Computed properties of Ta4GeC2P (P-6m2)

This crystal was modelled from Hf4GeC2P (P-6m2) by replacing Hf by Ta.

We optimised the atoms and lattice with plane-wave r2SCAN in our DFT code, keeping the symmetry. For comparison we relaxed it with PBEsol (our DFT code).

Computing times, on virtual CPUs of a shared AMD EPYC server
Method | k-points | One run
r2SCAN (our DFT code) | 14×14×3 | 60 s on 1 CPU
PBEsol (our DFT code) | 14×14×3 | 36 s on 1 CPU
LAK (VASP) | 14×14×3 | not given
r2SCAN-L (VASP) | 14×14×3 | not given
HSE06 (our DFT code) | 11×11×3 | 42 s on 6 CPUs
HISS (our DFT code) | 11×11×3 | 40 s on 6 CPUs
One run is the wall time to compute the 8-atom cell from scratch, at fixed geometry with those k-points, plus any analysis of its bands, orbitals and charges, which differs between methods.

The formation energy's elemental references include diamond-cubic C and orthorhombic P. The resistivity is only the part that phonons cause in a perfect, ordered crystal, by the Boltzmann equation with harmonic phonons and no thermal expansion. In tests, half of 74 compounds measured 1.1 to 2 times r2SCAN's value, or 1.2 to 2.1 times PBEsol's, in part from their defects. A quarter measured more, carbides often several times as much, and a few about a third less than was computed. Spin-orbit coupling is left out, and can matter with Ta: in tests with Ta, W, Re, Ir and Pt, leaving it out put the resistivity 4 to 36% low. The mean over directions is the inverse of the mean conductivity, and is near a polycrystal's value.

data_Ta4GeC2P
_symmetry_space_group_name_H-M 'P-6m2'
_symmetry_Int_Tables_number 187
_cell_length_a 3.286
_cell_length_b 3.286
_cell_length_c 11.812
_cell_angle_alpha 90
_cell_angle_beta 90
_cell_angle_gamma 120
loop_
_atom_site_label
_atom_site_fract_x
_atom_site_fract_y
_atom_site_fract_z
C1 0.3333 0.6667 0.2553
P1 0 0 0.5
Ge1 0.6667 0.3333 0
Ta1 0.6667 0.3333 0.3545
Ta2 0 0 0.1606

At 0 K, r2SCAN finds no imaginary vibration in a supercell of 400 atoms.

Method | Formation energy (eV/atom) | Volume per atom (Å³) | Resistivity from phonons at 300 K (mean over directions), in μΩ cm | Bulk modulus (GPa)
r2SCAN | −0.716 | 13.81 | 21.7 | n/a
PBEsol | −0.716 | 13.58 | 20.9 | 241

It has no band gap in r2SCAN, and the states at the Fermi level are mainly Ta d. It has none in HSE06 or HISS either.